Relaxed structures from a DFT study of interstitial H in Si2CN4 (Aea2)

They can include metastable forms and reference structures, such as a clean host or a free molecule. Learned potentials proposed many of the starting structures, and made any amorphous part.

A periodic cell (C12HN48Si24, net moment 1 μB), relaxed in DD-RSH-CAM:
85
Lattice="10.9346 0 0 5.4673 -6.963 -7.2743 5.4673 6.963 -7.2743" pbc="T T T"
C 16.408 -0.003 -14.327
N 13.879 -1.171 -11.878
C 13.668 0.001 -11.91
C 19.131 -0.004 -11.891
N 13.463 1.176 -11.9
N 18.963 1.177 -11.888
N 19.287 -1.183 -11.844
Si 7.684 -4.146 -9.68
Si 13.135 -4.138 -9.676
Si 10.406 -2.814 -9.674
Si 15.872 -2.813 -9.673
Si 11.471 2.817 -9.671
Si 16.927 2.824 -9.665
Si 8.737 4.14 -9.671
Si 14.203 4.15 -9.668
N 10.747 -1.175 -9.452
N 16.236 -1.179 -9.451
C 10.94 0.001 -9.476
C 16.405 0.002 -9.47
N 11.132 1.177 -9.456
N 16.574 1.182 -9.446
N 11.636 -3.754 -8.91
N 17.102 -3.779 -8.921
N 8.903 -3.2 -8.912
N 14.372 -3.206 -8.911
N 7.502 3.203 -8.915
N 12.974 3.203 -8.913
N 10.239 3.756 -8.913
N 15.712 3.792 -8.917
Si 6.006 -4.124 -7.25
Si 11.466 -4.148 -7.246
Si 8.735 -2.81 -7.246
Si 14.201 -2.817 -7.244
Si 7.665 2.825 -7.244
Si 13.15 2.821 -7.244
Si 10.409 4.143 -7.247
Si 15.881 4.209 -7.239
N 5.643 -5.812 -7.131
C 8.205 0.007 -7.05
N 11.124 -5.788 -7.03
N 8.393 -1.172 -7.023
N 13.876 -1.176 -7.02
C 13.678 0.001 -7.047
N 8.016 1.182 -7.035
N 13.478 1.174 -7.033
N 10.756 5.783 -7.037
N 5.249 5.824 -6.869
N 7.504 -3.757 -6.486
N 12.97 -3.76 -6.491
N 10.235 -3.204 -6.489
N 15.702 -3.218 -6.478
N 6.164 3.212 -6.493
N 11.639 3.198 -6.491
N 8.906 3.761 -6.489
N 14.374 3.764 -6.491
Si 13.141 -4.15 -4.823
Si 7.678 -4.142 -4.818
Si 4.94 -2.813 -4.814
Si 10.411 -2.822 -4.822
Si 5.998 2.828 -4.829
Si 11.471 2.816 -4.825
Si 8.735 4.15 -4.824
Si 14.202 4.154 -4.829
N 5.278 -1.172 -4.611
N 10.754 -1.179 -4.606
C 5.474 0.005 -4.631
C 10.936 -0.001 -4.626
N 5.67 1.18 -4.61
N 11.118 1.177 -4.595
N 6.174 -3.757 -4.064
N 11.639 -3.765 -4.061
N 3.435 -3.204 -4.064
N 8.907 -3.199 -4.062
N 7.502 3.212 -4.066
N 12.973 3.202 -4.068
N 4.763 3.755 -4.06
N 10.239 3.757 -4.063
N 2.929 -1.178 -2.178
N 8.377 -1.171 -2.193
C 2.751 -0.001 -2.205
C 8.191 0.006 -2.212
N 2.556 1.176 -2.184
N 8.015 1.185 -2.19
H 11.016 -0.101 -1.363
C 10.941 -0.092 -0.265
